Relaxed structures: Ca2PdCu4Ge3

One point defect at a time was put into Ca2PdCu4Ge3: Ca vacancy; Ge vacancy (5-fold site); Ge interstitial. The perfect cell has 30 atoms. Its lattice was held, and the atoms relaxed.

Ca2PdCu4Ge3 (P-4m2), relaxed in r2SCAN:
{"group": "P-4m2", "cell": {"a": 4.11, "c": 10.159}, "sites": [["Ca", "2g", 0, 0.5, 0.2527], ["Cu", "1c", 0.5, 0.5, 0.5], ["Cu", "1d", 0, 0, 0.5], ["Cu", "2g", 0, 0.5, 0.8613], ["Ge", "1b", 0.5, 0.5, 0], ["Ge", "2g", 0, 0.5, 0.6293], ["Pd", "1a", 0, 0, 0]]}

Ca2PdCu4Ge3 (P-4m2), relaxed in PBEsol:
{"group": "P-4m2", "cell": {"a": 4.062, "c": 10.189}, "sites": [["Ca", "2g", 0, 0.5, 0.2525], ["Cu", "1c", 0.5, 0.5, 0.5], ["Cu", "1d", 0, 0, 0.5], ["Cu", "2g", 0, 0.5, 0.8596], ["Ge", "1b", 0.5, 0.5, 0], ["Ge", "2g", 0, 0.5, 0.6296], ["Pd", "1a", 0, 0, 0]]}

A neutral Ca vacancy in Ca2PdCu4Ge3 (P-4m2), 30-atom cell, relaxed in r2SCAN:
29
Lattice="4.1103 -4.1103 0 8.2205 4.1103 0 0 0 10.1589" pbc="T T T"
Ge 6.165 -2.055 0.008
Pd 4.11 0 0.009
Pd 8.267 0.056 0.01
Ge 10.233 2.035 0.01
Ge 6.208 2.076 0.01
Pd 8.174 4.055 0.01
Cu 2.023 -0.02 1.399
Cu 6.198 0.02 1.399
Cu 10.276 0 1.466
Ca 4.105 -2.055 2.546
Ca 4.116 2.055 2.546
Ge 2.032 -0.023 3.752
Ge 6.188 0.023 3.752
Ge 10.276 0 3.785
Cu 4.113 -4.088 5.082
Cu 2.076 -2.054 5.074
Cu 6.165 -2.055 5.066
Cu 4.11 0 5.073
Cu 8.217 -0.022 5.082
Cu 6.144 2.054 5.074
Ge 8.221 2.055 6.33
Ge 4.123 -2.037 6.407
Ge 4.098 2.037 6.407
Ca 2.057 0 7.618
Ca 6.164 0 7.618
Ca 10.276 0 7.572
Cu 8.221 2.055 8.682
Cu 4.104 -2.087 8.78
Cu 8.227 -2.024 8.78

A neutral Ca vacancy in Ca2PdCu4Ge3 (P-4m2), 30-atom cell, relaxed in PBEsol:
29
Lattice="4.0622 -4.0622 0 8.1246 4.0624 0 0 0 10.1888" pbc="T T T"
Ge 6.093 -2.031 0.01
Pd 4.062 0 0.011
Pd 8.169 0.051 0.005
Ge 6.133 2.047 0.01
Ge 10.116 2.015 0.01
Pd 8.08 4.011 0.005
Cu 1.999 -0.019 1.422
Cu 6.126 0.02 1.422
Cu 10.156 0 1.479
Ca 4.062 -2.027 2.557
Ca 4.062 2.027 2.557
Ge 1.998 -0.034 3.763
Ge 6.127 0.035 3.763
Ge 10.156 0 3.784
Cu 4.058 -4.034 5.103
Cu 2.059 -2.037 5.095
Cu 6.093 -2.031 5.076
Cu 4.062 0 5.082
Cu 8.129 -0.028 5.103
Cu 6.066 2.037 5.095
Ge 4.078 -2.009 6.43
Ge 4.046 2.009 6.43
Ge 8.125 2.031 6.351
Ca 2.032 0 7.636
Ca 6.092 0 7.636
Ca 10.156 0 7.595
Cu 8.125 2.031 8.691
Cu 4.058 -2.059 8.785
Cu 8.128 -2.003 8.785

A neutral Ge vacancy (5-fold site) in Ca2PdCu4Ge3 (P-4m2), 30-atom cell, relaxed in r2SCAN:
29
Lattice="4.1103 -4.1103 0 8.2205 4.1103 0 0 0 10.1589" pbc="T T T"
Ge 6.165 -2.055 0.077
Ge 2.086 -2.024 0.103
Pd 4.11 0 0.083
Ge 6.135 2.024 0.103
Cu 10.276 0 1.417
Cu 1.974 0.035 1.468
Cu 6.247 -0.035 1.468
Ca 4.117 -2.034 2.593
Ca 4.103 2.034 2.593
Ca 8.221 2.055 2.767
Ge 10.276 0 3.849
Ge 2.067 0.021 3.865
Ge 6.154 -0.021 3.865
Cu 4.119 -3.941 5.126
Cu 2.238 -2.039 5.135
Cu 8.212 -0.17 5.126
Cu 5.982 2.039 5.135
Cu 6.165 -2.055 5.227
Cu 4.11 0 5.241
Cu 8.221 2.055 6.09
Ge 8.175 -2.064 6.635
Ge 4.156 -2.047 6.635
Ca 10.276 0 7.634
Ca 2.039 -0.058 7.719
Ca 6.182 0.058 7.719
Cu 4.103 -2.279 9.026
Cu 8.228 -1.831 9.026
Pd 8.236 0.637 10.049
Pd 8.205 3.473 10.049

A neutral Ge vacancy (5-fold site) in Ca2PdCu4Ge3 (P-4m2), 30-atom cell, relaxed in PBEsol:
29
Lattice="4.0622 -4.0622 0 8.1246 4.0624 0 0 0 10.1888" pbc="T T T"
Ge 2.097 -1.98 0.067
Ge 6.093 -2.031 0.056
Pd 4.062 0 0.076
Ge 6.027 1.98 0.067
Cu 10.156 0 1.391
Cu 1.923 0.04 1.472
Cu 6.202 -0.04 1.472
Ca 4.062 -2.01 2.647
Ca 4.063 2.01 2.647
Ca 8.125 2.031 2.666
Ge 10.156 0 3.827
Ge 2.017 0 3.868
Ge 6.108 0 3.868
Cu 6.093 -2.031 5.208
Cu 4.062 0 5.211
Cu 8.142 0.106 5.206
Cu 6.171 2.038 5.215
Cu 10.078 2.024 5.215
Cu 8.107 3.957 5.206
Ge 4.037 -2.092 6.527
Ge 8.15 -1.97 6.527
Cu 8.125 2.031 6.761
Ca 2.085 0.001 7.72
Ca 6.039 -0.001 7.72
Ca 10.156 0 7.707
Cu 4.075 -2.233 8.953
Cu 8.112 -1.829 8.953
Pd 8.142 0.632 9.985
Pd 8.107 3.43 9.985

A neutral Ge interstitial in Ca2PdCu4Ge3 (P-4m2), 30-atom cell, relaxed in r2SCAN:
31
Lattice="4.1103 -4.1103 0 8.2205 4.1103 0 0 0 10.1589" pbc="T T T"
Pd 8.229 -0.303 0.025
Ge 6.069 1.838 0.002
Pd 4.244 -3.949 0.051
Ge 2.141 -0.763 0.957
Cu 6.292 -2.675 1.549
Cu 10.367 -0.345 1.494
Cu 6.18 -0.218 1.523
Ca 8.23 1.841 2.489
Ca 3.975 -2.158 2.728
Ca 4.386 2.001 2.841
Ge 2.046 -0.063 3.567
Ge 10.362 -0.087 3.834
Ge 6.212 -0.124 3.851
Cu 4.033 -0.135 4.981
Cu 10.177 2.046 5.031
Cu 6.09 -2.223 5.062
Cu 8.277 0.079 5.07
Cu 6.347 1.982 5.087
Cu 8.337 3.972 5.069
Ge 4.119 1.982 6.16
Ge 4.02 -2.137 6.308
Ge 8.279 2.01 6.533
Ca 6.138 -0.004 7.334
Ca 10.274 -0.16 7.41
Ca 1.991 -0.02 7.608
Cu 4.047 2.003 8.482
Cu 3.882 -2 8.647
Cu 8.103 1.977 8.916
Ge 5.993 -1.674 9.691
Ge 10.177 1.271 9.93
Pd 4.164 0.147 10.154

A neutral Ge interstitial in Ca2PdCu4Ge3 (P-4m2), 30-atom cell, relaxed in PBEsol:
31
Lattice="4.0622 -4.0622 0 8.1246 4.0624 0 0 0 10.1888" pbc="T T T"
Pd 4.204 -3.92 0.038
Ge 6.026 1.85 0.02
Pd 8.128 -0.425 0.076
Ge 2.143 -0.799 0.92
Cu 6.256 -2.647 1.52
Cu 6.08 -0.192 1.542
Cu 10.271 -0.329 1.568
Ca 8.156 1.806 2.492
Ca 3.949 -2.123 2.724
Ca 4.339 1.989 2.888
Ge 2.026 -0.039 3.547
Ge 6.136 -0.132 3.866
Ge 10.263 -0.067 3.88
Cu 3.97 -0.157 4.992
Cu 10.068 2.056 5.036
Cu 5.99 -2.202 5.094
Cu 0.141 -0.129 5.102
Cu 8.185 0.106 5.082
Cu 6.31 1.957 5.102
Ge 4.081 1.964 6.125
Ge 3.954 -2.109 6.366
Ge 8.205 1.985 6.577
Ca 10.16 -0.169 7.415
Ca 6.052 0.008 7.351
Ca 1.95 0.003 7.636
Cu 8.026 -2.054 8.419
Cu 3.772 -1.949 8.696
Cu 8.013 1.902 8.942
Ge 5.87 -1.637 9.71
Ge 10.033 1.163 9.952
Pd 4.109 0.232 10.155
